Relaxed structures: Ca2Pt4Al3Si

In Ca2Pt4Al3Si, one Al atom in 12 (5-fold site) was replaced by Ga or Sn. All runs used one cell of 40 atoms, in which the atoms and the lattice relaxed.

Ca2Pt4Al3Si (P-4m2), relaxed in r2SCAN+D3(BJ)-ATM:
{"group": "P-4m2", "cell": {"a": 4.155, "c": 10.418}, "sites": [["Al", "1c", 0.5, 0.5, 0.5], ["Al", "2g", 0, 0.5, 0.1336], ["Ca", "2g", 0, 0.5, 0.7448], ["Pt", "1a", 0, 0, 0], ["Pt", "1b", 0.5, 0.5, 0], ["Pt", "2g", 0, 0.5, 0.3712], ["Si", "1d", 0, 0, 0.5]]}

Ca2Pt4Al3Si (P-4m2), relaxed in HSE06:
{"group": "P-4m2", "cell": {"a": 4.165, "c": 10.474}, "sites": [["Al", "1c", 0.5, 0.5, 0.5], ["Al", "2g", 0, 0.5, 0.1334], ["Ca", "2g", 0, 0.5, 0.7433], ["Pt", "1a", 0, 0, 0], ["Pt", "1b", 0.5, 0.5, 0], ["Pt", "2g", 0, 0.5, 0.3713], ["Si", "1d", 0, 0, 0.5]]}

Ga substituting for Al (5-fold site) in Ca2Pt4Al3Si (P-4m2), 1 in 12, relaxed in r2SCAN:
40
Lattice="8.3345 0 0 0 8.3254 0 -4.1673 -4.1627 10.4793" pbc="T T T"
Pt 4.167 0.003 0.01
Pt 2.086 2.081 0.008
Pt 6.248 2.081 0.008
Pt 0 4.168 0.004
Pt 4.167 4.16 0.01
Pt 2.078 6.244 0.004
Pt 6.257 6.244 0.004
Pt 0 8.32 0.004
Al 2.084 0.002 1.399
Al 6.25 0.002 1.399
Al 2.084 4.161 1.399
Al 6.25 4.161 1.399
Ca 0 2.081 2.664
Ca 4.167 2.081 2.689
Ca 0 6.244 2.69
Ca 4.167 6.244 2.654
Pt 2.088 0.009 3.89
Pt 6.246 0.009 3.89
Pt 2.088 4.154 3.89
Pt 6.246 4.154 3.89
Si 0 0.016 5.228
Si 4.167 -0.002 5.245
Si 0 4.146 5.228
Si 4.167 4.165 5.245
Al 2.106 6.244 5.222
Al 6.228 6.244 5.222
Al -2.078 2.081 5.253
Al 2.078 2.081 5.253
Pt 0 -2.081 6.517
Pt 4.167 -2.081 6.6
Pt 0 2.081 6.608
Pt 4.167 2.081 6.59
Ca -2.072 -0.014 7.813
Ca 2.072 -0.014 7.813
Ca -2.072 4.177 7.813
Ca 2.072 4.177 7.813
Ga 0 -2.081 9.022
Al 4.167 -2.081 9.097
Al 0 2.081 9.101
Al 4.167 2.081 9.078

Ga substituting for Al (5-fold site) in Ca2Pt4Al3Si (P-4m2), 1 in 12, relaxed in PBEsol:
40
Lattice="8.2687 0 0 0 8.2604 0 -4.1344 -4.1302 10.5079" pbc="T T T"
Pt 4.134 0.005 0.008
Pt 2.071 2.065 0.006
Pt 6.197 2.065 0.006
Pt 0 4.135 0.005
Pt 4.134 4.126 0.008
Pt 2.062 6.195 0.004
Pt 6.206 6.195 0.004
Pt 0 8.256 0.005
Al 2.068 0.002 1.412
Al 6.201 0.002 1.412
Al 2.068 4.128 1.412
Al 6.201 4.128 1.412
Ca 0 2.065 2.666
Ca 4.134 2.065 2.69
Ca 0 6.195 2.691
Ca 4.134 6.195 2.658
Pt 2.072 0.008 3.896
Pt 6.197 0.008 3.896
Pt 2.072 4.122 3.896
Pt 6.197 4.122 3.896
Si 0 0.015 5.242
Si 0 4.115 5.242
Al 2.088 6.195 5.237
Al 6.18 6.195 5.237
Si 4.134 -0.002 5.26
Al -2.062 2.065 5.267
Al 2.062 2.065 5.267
Si 4.134 4.132 5.26
Pt 0 -2.065 6.545
Pt 4.134 -2.065 6.623
Pt 0 2.065 6.63
Pt 4.134 2.065 6.613
Ca -2.055 -0.014 7.84
Ca 2.055 -0.014 7.84
Ca -2.055 4.144 7.84
Ca 2.055 4.144 7.84
Ga 0 -2.065 9.039
Al 4.134 -2.065 9.112
Al 0 2.065 9.115
Al 4.134 2.065 9.094

Ga substituting for Al (5-fold site) in Ca2Pt4Al3Si (P-4m2), 1 in 12, relaxed in r2SCAN+D3(BJ)-ATM:
40
Lattice="8.303 0 0 0 8.2939 0 -4.1515 -4.147 10.451" pbc="T T T"
Pt 4.151 0.003 0.01
Pt 2.079 2.073 0.006
Pt 6.224 2.073 0.006
Pt 4.151 4.143 0.01
Pt 0 4.152 0.005
Pt 2.07 6.22 0.004
Pt 6.233 6.22 0.004
Pt 0 8.289 0.005
Al 2.077 0.002 1.397
Al 6.226 0.002 1.397
Al 2.077 4.145 1.397
Al 6.226 4.145 1.397
Ca 4.151 6.22 2.646
Ca 0 2.073 2.655
Ca 4.151 2.073 2.68
Ca 0 6.22 2.681
Pt 2.08 0.009 3.876
Pt 6.223 0.009 3.876
Pt 2.08 4.138 3.876
Pt 6.223 4.138 3.876
Si 0 0.017 5.213
Si 4.151 -0.002 5.232
Al -2.07 2.073 5.239
Al 2.07 2.073 5.239
Si 0 4.13 5.213
Si 4.151 4.149 5.232
Al 2.099 6.22 5.208
Al 6.204 6.22 5.208
Pt 0 -2.073 6.502
Pt 4.151 -2.073 6.587
Pt 0 2.073 6.595
Pt 4.151 2.073 6.578
Ca -2.064 -0.014 7.793
Ca 2.064 -0.014 7.793
Ca -2.064 4.161 7.793
Ca 2.064 4.161 7.793
Ga 0 -2.073 8.995
Al 4.151 -2.073 9.07
Al 0 2.073 9.074
Al 4.151 2.073 9.052

Ga substituting for Al (5-fold site) in Ca2Pt4Al3Si (P-4m2), 1 in 12, relaxed in HSE06:
40
Lattice="8.3247 0 0 0 8.315 0 -4.1623 -4.1575 10.5054" pbc="T T T"
Pt 4.162 0.001 0.012
Pt 2.082 2.079 0.009
Pt 6.243 2.079 0.009
Pt 0 4.163 0.005
Pt 4.162 4.156 0.012
Pt 2.075 6.236 0.005
Pt 6.25 6.236 0.005
Pt 0 8.309 0.005
Al 2.082 0.002 1.402
Al 6.243 0.002 1.402
Al 2.082 4.155 1.402
Al 6.243 4.155 1.402
Ca 0 2.079 2.684
Ca 4.162 2.079 2.71
Ca 0 6.236 2.714
Ca 4.162 6.236 2.674
Pt 2.086 0.01 3.898
Pt 6.239 0.01 3.898
Pt 2.086 4.147 3.898
Pt 6.239 4.147 3.898
Si 0 0.02 5.24
Si 0 4.138 5.24
Al 2.108 6.236 5.232
Al 6.217 6.236 5.232
Si 4.162 -0.003 5.258
Al -2.074 2.079 5.267
Al 2.074 2.079 5.267
Si 4.162 4.16 5.258
Pt 0 -2.079 6.527
Pt 4.162 -2.079 6.619
Pt 0 2.079 6.631
Pt 4.162 2.079 6.61
Ca -2.072 -0.013 7.816
Ca 2.072 -0.013 7.816
Ca -2.072 4.17 7.816
Ca 2.072 4.17 7.816
Ga 0 -2.079 9.044
Al 4.162 -2.079 9.121
Al 0 2.079 9.125
Al 4.162 2.079 9.102

Sn substituting for Al (5-fold site) in Ca2Pt4Al3Si (P-4m2), 1 in 12, relaxed in r2SCAN:
40
Lattice="8.3674 0 0 0 8.3504 0 -4.1837 -4.1752 10.5349" pbc="T T T"
Pt 0 4.186 0.019
Pt 2.081 6.263 0.013
Pt 6.286 6.263 0.013
Pt 0 8.339 0.019
Pt 2.052 2.088 0.067
Pt 6.316 2.088 0.067
Pt 4.184 4.218 0.07
Pt 4.184 8.308 0.07
Al 2.083 -0.007 1.425
Al 6.285 -0.007 1.425
Al 2.083 4.182 1.425
Al 6.285 4.182 1.425
Ca 0 2.088 2.677
Ca 4.184 2.088 2.701
Ca 0 6.263 2.747
Ca 4.184 6.263 2.65
Pt 2.109 0.02 3.916
Pt 6.258 0.02 3.916
Pt 2.109 4.155 3.916
Pt 6.258 4.155 3.916
Si 0 0.055 5.226
Si 0 4.12 5.226
Al 2.168 6.263 5.219
Al 6.199 6.263 5.219
Si 4.184 -0.007 5.273
Al -2.083 2.088 5.285
Al 2.083 2.088 5.285
Si 4.184 4.182 5.273
Pt 0 -2.088 6.381
Pt 0 2.088 6.647
Pt 4.184 2.088 6.63
Pt 4.184 -2.088 6.653
Ca -2.126 0.022 7.826
Ca 2.126 0.022 7.826
Ca -2.126 4.153 7.826
Ca 2.126 4.153 7.826
Sn 0 -2.088 9.004
Al 0 2.088 9.149
Al 4.184 2.088 9.149
Al 4.184 -2.088 9.158

Sn substituting for Al (5-fold site) in Ca2Pt4Al3Si (P-4m2), 1 in 12, relaxed in PBEsol:
40
Lattice="8.2967 0 0 0 8.28 0 -4.1484 -4.14 10.5719" pbc="T T T"
Pt 0 4.15 0.018
Pt 2.066 6.21 0.011
Pt 6.231 6.21 0.011
Pt 0 8.27 0.018
Pt 2.037 2.07 0.067
Pt 6.26 2.07 0.067
Pt 4.148 4.181 0.069
Pt 4.148 8.239 0.069
Al 2.063 -0.009 1.441
Al 6.234 -0.009 1.441
Al 2.063 4.149 1.441
Al 6.234 4.149 1.441
Ca 0 2.07 2.685
Ca 4.148 2.07 2.7
Ca 4.148 6.21 2.661
Ca 0 6.21 2.756
Pt 2.093 0.02 3.923
Pt 6.204 0.02 3.923
Pt 2.093 4.12 3.923
Pt 6.204 4.12 3.923
Si 0 0.051 5.242
Si 0 4.089 5.242
Al 2.147 6.21 5.24
Al 6.149 6.21 5.24
Si 4.148 -0.003 5.294
Al -2.07 2.07 5.304
Al 2.07 2.07 5.304
Si 4.148 4.143 5.294
Pt 0 -2.07 6.422
Pt 4.148 -2.07 6.682
Pt 0 2.07 6.672
Pt 4.148 2.07 6.664
Ca -2.109 0.023 7.855
Ca 2.109 0.023 7.855
Ca -2.109 4.117 7.855
Ca 2.109 4.117 7.855
Sn 0 -2.07 9.032
Al 4.148 -2.07 9.177
Al 0 2.07 9.166
Al 4.148 2.07 9.17

Sn substituting for Al (5-fold site) in Ca2Pt4Al3Si (P-4m2), 1 in 12, relaxed in r2SCAN+D3(BJ)-ATM:
40
Lattice="8.3304 0 0 0 8.3172 0 -4.1652 -4.1586 10.511" pbc="T T T"
Pt 0 4.17 0.017
Pt 2.072 6.238 0.014
Pt 6.258 6.238 0.014
Pt 0 8.306 0.017
Pt 2.043 2.079 0.068
Pt 6.287 2.079 0.068
Pt 4.165 4.2 0.068
Pt 4.165 8.276 0.068
Al 2.073 -0.007 1.425
Al 6.257 -0.007 1.425
Al 2.073 4.166 1.425
Al 6.257 4.166 1.425
Ca 4.165 6.238 2.644
Ca 0 2.079 2.67
Ca 4.165 2.079 2.693
Ca 0 6.238 2.74
Pt 2.101 0.021 3.903
Pt 6.23 0.021 3.903
Pt 2.101 4.138 3.903
Pt 6.23 4.138 3.903
Si 0 0.056 5.213
Si 0 4.103 5.213
Al 2.16 6.238 5.207
Al 6.17 6.238 5.207
Si 4.165 -0.006 5.263
Al -2.074 2.079 5.274
Al 2.074 2.079 5.274
Si 4.165 4.165 5.263
Pt 0 -2.079 6.369
Pt 4.165 -2.079 6.644
Pt 0 2.079 6.638
Pt 4.165 2.079 6.621
Ca -2.116 0.022 7.809
Ca 2.116 0.022 7.809
Ca -2.116 4.137 7.809
Ca 2.116 4.137 7.809
Sn 0 -2.079 8.98
Al 4.165 -2.079 9.134
Al 0 2.079 9.125
Al 4.165 2.079 9.124

Sn substituting for Al (5-fold site) in Ca2Pt4Al3Si (P-4m2), 1 in 12, relaxed in HSE06:
40
Lattice="8.3408 0 0 0 8.3302 0 -4.1704 -4.1651 10.5812" pbc="T T T"
Pt 0 4.177 0.021
Pt 2.074 6.248 0.017
Pt 6.267 6.248 0.017
Pt 0 8.318 0.021
Pt 2.05 2.083 0.065
Pt 6.291 2.083 0.065
Pt 4.17 4.204 0.064
Pt 4.17 8.291 0.064
Al 2.077 -0.006 1.433
Al 6.264 -0.006 1.433
Al 2.077 4.171 1.433
Al 6.264 4.171 1.433
Ca 0 2.083 2.7
Ca 4.17 2.083 2.726
Ca 4.17 6.248 2.67
Ca 0 6.248 2.779
Pt 2.104 0.022 3.931
Pt 6.237 0.022 3.931
Pt 2.104 4.144 3.931
Pt 6.237 4.144 3.931
Si 0 0.057 5.249
Si 0 4.108 5.249
Al 2.165 6.248 5.239
Al 6.176 6.248 5.239
Si 4.17 -0.007 5.298
Al -2.075 2.083 5.31
Al 2.075 2.083 5.31
Si 4.17 4.172 5.298
Pt 0 -2.083 6.41
Pt 4.17 -2.083 6.688
Pt 0 2.083 6.683
Pt 4.17 2.083 6.665
Ca -2.119 0.02 7.845
Ca 2.119 0.02 7.845
Ca -2.119 4.145 7.845
Ca 2.119 4.145 7.845
Sn 0 -2.083 9.039
Al 4.17 -2.083 9.198
Al 0 2.083 9.187
Al 4.17 2.083 9.19
